Relaxed structures: PdSe2

A uniaxial stress strained PdSe2 along [0001]. Positive strain is tensile. The atoms and the rest of the lattice relaxed, so that the only stress is the imposed one.

PdSe2 (P-3m1), relaxed in SCAN (VASP):
{"group": "P-3m1", "cell": {"a": 3.742, "c": 5.026}, "sites": [["Pd", "1b", 0, 0, 0.5], ["Se", "2d", "1/3", "2/3", 0.7557]]}

PdSe2 (P-3m1), -2% uniaxial strain along [0001], relaxed in r2SCAN (our DFT code):
{"group": "P-3m1", "cell": {"a": 3.771, "c": 4.929}, "sites": [["Pd", "1b", 0, 0, 0.5], ["Se", "2d", "1/3", "2/3", 0.7609]]}

PdSe2 (P-3m1), -2% uniaxial strain along [0001], relaxed in PBEsol (VASP):
{"group": "P-3m1", "cell": {"a": 3.77, "c": 4.626}, "sites": [["Pd", "1b", 0, 0, 0.5], ["Se", "2d", "1/3", "2/3", 0.7728]]}

PdSe2 (P-3m1), -2% uniaxial strain along [0001], relaxed in LDA (our DFT code):
{"group": "P-3m1", "cell": {"a": 3.742, "c": 4.579}, "sites": [["Pd", "1b", 0, 0, 0.5], ["Se", "2d", "1/3", "2/3", 0.7736]]}

PdSe2 (P-3m1), -2% uniaxial strain along [0001], relaxed in OFR2 (VASP):
{"group": "P-3m1", "cell": {"a": 3.763, "c": 4.749}, "sites": [["Pd", "1b", 0, 0, 0.5], ["Se", "2d", "1/3", "2/3", 0.769]]}

PdSe2 (P-3m1), -2% uniaxial strain along [0001], relaxed in SCAN (VASP):
{"group": "P-3m1", "cell": {"a": 3.755, "c": 4.921}, "sites": [["Pd", "1b", 0, 0, 0.5], ["Se", "2d", "1/3", "2/3", 0.759]]}

PdSe2 (P-3m1), -2% uniaxial strain along [0001], relaxed in HSE06 (our DFT code):
{"group": "P-3m1", "cell": {"a": 3.752, "c": 4.918}, "sites": [["Pd", "1b", 0, 0, 0.5], ["Se", "2d", "1/3", "2/3", 0.7582]]}

PdSe2 (P-3m1), -2% uniaxial strain along [0001], relaxed in rev-vdW-DF2 (CP2K):
{"group": "P-3m1", "cell": {"a": 3.812, "c": 4.828}, "sites": [["Pd", "1b", 0, 0, 0.5], ["Se", "2d", "1/3", "2/3", 0.77]]}

PdSe2 (P-3m1), -1% uniaxial strain along [0001], relaxed in r2SCAN (our DFT code):
{"group": "P-3m1", "cell": {"a": 3.764, "c": 4.979}, "sites": [["Pd", "1b", 0, 0, 0.5], ["Se", "2d", "1/3", "2/3", 0.7593]]}

PdSe2 (P-3m1), -1% uniaxial strain along [0001], relaxed in PBEsol (VASP):
{"group": "P-3m1", "cell": {"a": 3.76, "c": 4.673}, "sites": [["Pd", "1b", 0, 0, 0.5], ["Se", "2d", "1/3", "2/3", 0.7723]]}

PdSe2 (P-3m1), -1% uniaxial strain along [0001], relaxed in LDA (our DFT code):
{"group": "P-3m1", "cell": {"a": 3.732, "c": 4.625}, "sites": [["Pd", "1b", 0, 0, 0.5], ["Se", "2d", "1/3", "2/3", 0.7732]]}

PdSe2 (P-3m1), -1% uniaxial strain along [0001], relaxed in OFR2 (VASP):
{"group": "P-3m1", "cell": {"a": 3.754, "c": 4.798}, "sites": [["Pd", "1b", 0, 0, 0.5], ["Se", "2d", "1/3", "2/3", 0.7679]]}

PdSe2 (P-3m1), -1% uniaxial strain along [0001], relaxed in SCAN (VASP):
{"group": "P-3m1", "cell": {"a": 3.749, "c": 4.971}, "sites": [["Pd", "1b", 0, 0, 0.5], ["Se", "2d", "1/3", "2/3", 0.7574]]}

PdSe2 (P-3m1), -1% uniaxial strain along [0001], relaxed in HSE06 (our DFT code):
{"group": "P-3m1", "cell": {"a": 3.747, "c": 4.968}, "sites": [["Pd", "1b", 0, 0, 0.5], ["Se", "2d", "1/3", "2/3", 0.7561]]}

PdSe2 (P-3m1), -1% uniaxial strain along [0001], relaxed in rev-vdW-DF2 (CP2K):
{"group": "P-3m1", "cell": {"a": 3.804, "c": 4.877}, "sites": [["Pd", "1b", 0, 0, 0.5], ["Se", "2d", "1/3", "2/3", 0.769]]}

PdSe2 (P-3m1), +1% uniaxial strain along [0001], relaxed in r2SCAN (our DFT code):
{"group": "P-3m1", "cell": {"a": 3.753, "c": 5.08}, "sites": [["Pd", "1b", 0, 0, 0.5], ["Se", "2d", "1/3", "2/3", 0.7558]]}

PdSe2 (P-3m1), +1% uniaxial strain along [0001], relaxed in PBEsol (VASP):
{"group": "P-3m1", "cell": {"a": 3.741, "c": 4.767}, "sites": [["Pd", "1b", 0, 0, 0.5], ["Se", "2d", "1/3", "2/3", 0.7708]]}

PdSe2 (P-3m1), +1% uniaxial strain along [0001], relaxed in LDA (our DFT code):
{"group": "P-3m1", "cell": {"a": 3.712, "c": 4.719}, "sites": [["Pd", "1b", 0, 0, 0.5], ["Se", "2d", "1/3", "2/3", 0.772]]}

PdSe2 (P-3m1), +1% uniaxial strain along [0001], relaxed in OFR2 (VASP):
{"group": "P-3m1", "cell": {"a": 3.739, "c": 4.895}, "sites": [["Pd", "1b", 0, 0, 0.5], ["Se", "2d", "1/3", "2/3", 0.7652]]}

PdSe2 (P-3m1), +1% uniaxial strain along [0001], relaxed in SCAN (VASP):
{"group": "P-3m1", "cell": {"a": 3.737, "c": 5.072}, "sites": [["Pd", "1b", 0, 0, 0.5], ["Se", "2d", "1/3", "2/3", 0.7541]]}

PdSe2 (P-3m1), +1% uniaxial strain along [0001], relaxed in HSE06 (our DFT code):
{"group": "P-3m1", "cell": {"a": 3.738, "c": 5.068}, "sites": [["Pd", "1b", 0, 0, 0.5], ["Se", "2d", "1/3", "2/3", 0.7521]]}

PdSe2 (P-3m1), +1% uniaxial strain along [0001], relaxed in rev-vdW-DF2 (CP2K):
{"group": "P-3m1", "cell": {"a": 3.788, "c": 4.976}, "sites": [["Pd", "1b", 0, 0, 0.5], ["Se", "2d", "1/3", "2/3", 0.7664]]}

PdSe2 (P-3m1), +2% uniaxial strain along [0001], relaxed in r2SCAN (our DFT code):
{"group": "P-3m1", "cell": {"a": 3.747, "c": 5.13}, "sites": [["Pd", "1b", 0, 0, 0.5], ["Se", "2d", "1/3", "2/3", 0.754]]}

PdSe2 (P-3m1), +2% uniaxial strain along [0001], relaxed in PBEsol (VASP):
{"group": "P-3m1", "cell": {"a": 3.733, "c": 4.815}, "sites": [["Pd", "1b", 0, 0, 0.5], ["Se", "2d", "1/3", "2/3", 0.7698]]}

PdSe2 (P-3m1), +2% uniaxial strain along [0001], relaxed in LDA (our DFT code):
{"group": "P-3m1", "cell": {"a": 3.704, "c": 4.766}, "sites": [["Pd", "1b", 0, 0, 0.5], ["Se", "2d", "1/3", "2/3", 0.7711]]}

PdSe2 (P-3m1), +2% uniaxial strain along [0001], relaxed in OFR2 (VASP):
{"group": "P-3m1", "cell": {"a": 3.733, "c": 4.943}, "sites": [["Pd", "1b", 0, 0, 0.5], ["Se", "2d", "1/3", "2/3", 0.7636]]}

PdSe2 (P-3m1), +2% uniaxial strain along [0001], relaxed in SCAN (VASP):
{"group": "P-3m1", "cell": {"a": 3.732, "c": 5.122}, "sites": [["Pd", "1b", 0, 0, 0.5], ["Se", "2d", "1/3", "2/3", 0.7523]]}

PdSe2 (P-3m1), +2% uniaxial strain along [0001], relaxed in HSE06 (our DFT code):
{"group": "P-3m1", "cell": {"a": 3.733, "c": 5.118}, "sites": [["Pd", "1b", 0, 0, 0.5], ["Se", "2d", "1/3", "2/3", 0.7502]]}

PdSe2 (P-3m1), +2% uniaxial strain along [0001], relaxed in rev-vdW-DF2 (CP2K):
{"group": "P-3m1", "cell": {"a": 3.781, "c": 5.025}, "sites": [["Pd", "1b", 0, 0, 0.5], ["Se", "2d", "1/3", "2/3", 0.7649]]}

PdSe2 (P-3m1), +2% uniaxial strain along [0001], other dimensions held, relaxed in r2SCAN (our DFT code):
{"group": "P-3m1", "cell": {"a": 3.758, "c": 5.13}, "sites": [["Pd", "1b", 0, 0, 0.5], ["Se", "2d", "1/3", "2/3", 0.7529]]}

PdSe2 (P-3m1), +2% uniaxial strain along [0001], other dimensions held, relaxed in PBEsol (VASP):
{"group": "P-3m1", "cell": {"a": 3.75, "c": 4.815}, "sites": [["Pd", "1b", 0, 0, 0.5], ["Se", "2d", "1/3", "2/3", 0.7679]]}

PdSe2 (P-3m1), +2% uniaxial strain along [0001], other dimensions held, relaxed in LDA (our DFT code):
{"group": "P-3m1", "cell": {"a": 3.722, "c": 4.766}, "sites": [["Pd", "1b", 0, 0, 0.5], ["Se", "2d", "1/3", "2/3", 0.7692]]}

PdSe2 (P-3m1), +2% uniaxial strain along [0001], other dimensions held, relaxed in OFR2 (VASP):
{"group": "P-3m1", "cell": {"a": 3.746, "c": 4.943}, "sites": [["Pd", "1b", 0, 0, 0.5], ["Se", "2d", "1/3", "2/3", 0.7622]]}

PdSe2 (P-3m1), +2% uniaxial strain along [0001], other dimensions held, relaxed in SCAN (VASP):
{"group": "P-3m1", "cell": {"a": 3.742, "c": 5.122}, "sites": [["Pd", "1b", 0, 0, 0.5], ["Se", "2d", "1/3", "2/3", 0.7514]]}

PdSe2 (P-3m1), +2% uniaxial strain along [0001], other dimensions held, relaxed in HSE06 (our DFT code):
{"group": "P-3m1", "cell": {"a": 3.742, "c": 5.118}, "sites": [["Pd", "1b", 0, 0, 0.5], ["Se", "2d", "1/3", "2/3", 0.7494]]}

PdSe2 (P-3m1), +2% uniaxial strain along [0001], other dimensions held, relaxed in rev-vdW-DF2 (CP2K):
{"group": "P-3m1", "cell": {"a": 3.795, "c": 5.025}, "sites": [["Pd", "1b", 0, 0, 0.5], ["Se", "2d", "1/3", "2/3", 0.7637]]}
